Relaxed structures: PbVS3

In PbVS3, the spins of the V atoms were started parallel, alternating in sign from one plane of V to the next, or absent. The atoms, the lattice and the sizes of the moments relaxed in each state.

PbVS3 (Cmc21), spins ferromagnetic, unstable to distortion according to a learned potential, relaxed in PBEsol (VASP):
{"group": "Cmc2_1", "cell": {"a": 6.41, "b": 12.408, "c": 5.661}, "sites": [["Pb", "4a", 0, 0.1336, 0.4163], ["S", "4a", 0, 0.3004, 0.0409], ["S", "8b", 0.241, 0.4457, 0.5337], ["V", "4a", 0, 0.4489, 0.2273]]}

PbVS3 (started in Cmc21), spins alternating (001) planes, relaxed in PBEsol (VASP):
{"group": "Cm", "cell": {"a": 12.28, "b": 6.466, "c": 5.629, "beta": 90.01}, "sites": [["Pb", "2a", 0.1316, 0, 0.922], ["Pb", "2a", 0.3684, 0.5, 0.4221], ["S", "2a", 0.199, 0.5, 0.0408], ["S", "2a", 0.3009, 0, 0.5409], ["S", "4b", 0.056, 0.2585, 0.5316], ["S", "4b", 0.444, 0.2415, 0.0316], ["V", "2a", 0.0492, 0.5, 0.2259], ["V", "2a", 0.4508, 0, 0.726]]}

PbVS3 (Cmc21), spins alternating (100) planes, relaxed in PBEsol (VASP):
{"group": "Cmc2_1", "cell": {"a": 6.422, "b": 12.335, "c": 5.647}, "sites": [["Pb", "4a", 0, 0.1343, 0.9185], ["S", "4a", 0, 0.3003, 0.5383], ["S", "8b", 0.241, 0.4451, 0.034], ["V", "4a", 0, 0.4492, 0.7273]]}

PbVS3 (Cmc21), no spin, relaxed in PBEsol (VASP):
{"group": "Cmc2_1", "cell": {"a": 6.503, "b": 11.335, "c": 5.368}, "sites": [["Pb", "4a", 0, 0.1357, 0.4793], ["S", "4a", 0, 0.3287, 0.9865], ["S", "8b", 0.2455, 0.0821, 0.0196], ["V", "4a", 0, 0.477, 0.2471]]}
